Computed properties of La2CuPd5Al (Cm)

This crystal was built from La2Pd6Al (P-3m1) by replacing 16.7% of the Pd by Cu in an ordered pattern.

r2SCAN: meta-GGA DFT (VASP), gave the structure
PBEsol: plane-wave DFT (Quantum ESPRESSO), relaxed for itself
PET-OMat-S: machine-learned potential, relaxed for itself

Computing times, on virtual CPUs of a shared AMD EPYC server
Method | k-points | One run
r2SCAN (VASP) | 6×6×5 | not given
r2SCAN (GPAW) | 6×6×5 | 30 min on 8 CPUs
PBEsol (Quantum ESPRESSO) | 6×6×5 | not given
PET-OMat-S | n/a | under 1 s on 1 CPU
One run is the wall time to compute the 9-atom cell from scratch, at fixed geometry with those k-points, plus any analysis of its bands, orbitals and charges, which differs between methods.

The density of states is a broadened average over interpolated bands, and can be 20% or more from the value at the Fermi level itself.

data_La2CuPd5Al
_symmetry_space_group_name_H-M 'Cm'
_symmetry_Int_Tables_number 8
_cell_length_a 9.828
_cell_length_b 5.795
_cell_length_c 5.946
_cell_angle_alpha 90
_cell_angle_beta 90.89
_cell_angle_gamma 90
loop_
_atom_site_label
_atom_site_fract_x
_atom_site_fract_y
_atom_site_fract_z
Al1 0.0018 0 0.9999
Cu1 0.1662 0 0.6715
Pd1 0.8326 0 0.3077
Pd2 0.4099 0.2428 0.692
Pd3 0.0889 0.2531 0.3155
La1 0.337 0 0.1928
La2 0.6649 0 0.8132

At 0 K, PET-OMat-S finds no imaginary vibration in a supercell of 72 atoms.

Property | r2SCAN | PBEsol | PET-OMat-S
Formation energy (eV/atom) | −0.766 | −0.714 | −0.746
Volume per atom (Å³) | 18.81 | 18.24 | 19.09
Bulk modulus (GPa) | n/a | n/a | 99
Density of states within 0.4 eV of E_F (states/eV per atom) | 0.44 | 0.44 | n/a

It has no band gap in r2SCAN.